Relaxed structures: TaMo2W3Al2

Biaxial strain was applied to TaMo2W3Al2 in the (001) plane. Positive strain is tensile. Indices refer to the conventional cell of the ordered crystal (C2). The atoms and the rest of the lattice relaxed, so that the only stress is the imposed one.

TaMo2W3Al2 (C2), -0.5% biaxial strain in the (001) plane, relaxed in r2SCAN (VASP):
{"group": "C2", "cell": {"a": 7.021, "b": 7.023, "c": 5.029, "beta": 90.03}, "sites": [["Al", "4c", 0.2492, 0.5, 0.7517], ["Mo", "4c", 0.1255, 0.3747, 0.2491], ["Ta", "2b", 0, 0.7507, 0.5], ["W", "2a", 0, 0.7511, 0], ["W", "4c", 0.1245, 0.1244, 0.7505]]}

TaMo2W3Al2 (C2), -0.5% biaxial strain in the (001) plane, relaxed in PBEsol (VASP):
{"group": "C2", "cell": {"a": 6.988, "b": 6.989, "c": 5.008, "beta": 90.03}, "sites": [["Al", "4c", 0.2489, 0.5, 0.7517], ["Mo", "4c", 0.1256, 0.3747, 0.2491], ["Ta", "2b", 0, 0.7508, 0.5], ["W", "2a", 0, 0.7512, 0], ["W", "4c", 0.1245, 0.1244, 0.7505]]}

TaMo2W3Al2 (C2), -1% biaxial strain in the (001) plane, relaxed in r2SCAN (VASP):
{"group": "C2", "cell": {"a": 6.986, "b": 6.987, "c": 5.044, "beta": 90.04}, "sites": [["Al", "4c", 0.2492, 0.5, 0.7519], ["Mo", "4c", 0.1255, 0.3747, 0.2492], ["Ta", "2b", 0, 0.7507, 0.5], ["W", "2a", 0, 0.7511, 0], ["W", "4c", 0.1246, 0.1244, 0.7504]]}

TaMo2W3Al2 (C2), -1% biaxial strain in the (001) plane, relaxed in PBEsol (VASP):
{"group": "C2", "cell": {"a": 6.953, "b": 6.954, "c": 5.022, "beta": 90.04}, "sites": [["Al", "4c", 0.2489, 0.5, 0.7519], ["Mo", "4c", 0.1256, 0.3747, 0.2491], ["Ta", "2b", 0, 0.7507, 0.5], ["W", "2a", 0, 0.7511, 0], ["W", "4c", 0.1246, 0.1244, 0.7504]]}

TaMo2W3Al2 (C2), -1.5% biaxial strain in the (001) plane, relaxed in r2SCAN (VASP):
{"group": "C2", "cell": {"a": 6.951, "b": 6.952, "c": 5.058, "beta": 90.04}, "sites": [["Al", "4c", 0.2493, 0.5, 0.7521], ["Mo", "4c", 0.1255, 0.3748, 0.2493], ["Ta", "2b", 0, 0.7507, 0.5], ["W", "2a", 0, 0.751, 0], ["W", "4c", 0.1247, 0.1244, 0.7504]]}

TaMo2W3Al2 (C2), -1.5% biaxial strain in the (001) plane, relaxed in PBEsol (VASP):
{"group": "C2", "cell": {"a": 6.918, "b": 6.919, "c": 5.036, "beta": 90.04}, "sites": [["Al", "4c", 0.2489, 0.5, 0.7521], ["Mo", "4c", 0.1255, 0.3748, 0.2492], ["Ta", "2b", 0, 0.7507, 0.5], ["W", "2a", 0, 0.751, 0], ["W", "4c", 0.1247, 0.1244, 0.7505]]}

TaMo2W3Al2 (C2), -1.5% biaxial strain in the (001) plane, other dimensions held, relaxed in r2SCAN (VASP):
{"group": "C2", "cell": {"a": 6.951, "b": 6.952, "c": 5.015, "beta": 90.03}, "sites": [["Al", "4c", 0.2492, 0.5, 0.7518], ["Mo", "4c", 0.1255, 0.3747, 0.2492], ["Ta", "2b", 0, 0.7506, 0.5], ["W", "2a", 0, 0.751, 0], ["W", "4c", 0.1246, 0.1245, 0.7504]]}

TaMo2W3Al2 (C2), -1.5% biaxial strain in the (001) plane, other dimensions held, relaxed in PBEsol (VASP):
{"group": "C2", "cell": {"a": 6.918, "b": 6.919, "c": 4.994, "beta": 90.03}, "sites": [["Al", "4c", 0.2489, 0.5, 0.7519], ["Mo", "4c", 0.1255, 0.3747, 0.2492], ["Ta", "2b", 0, 0.7507, 0.5], ["W", "2a", 0, 0.751, 0], ["W", "4c", 0.1246, 0.1244, 0.7505]]}
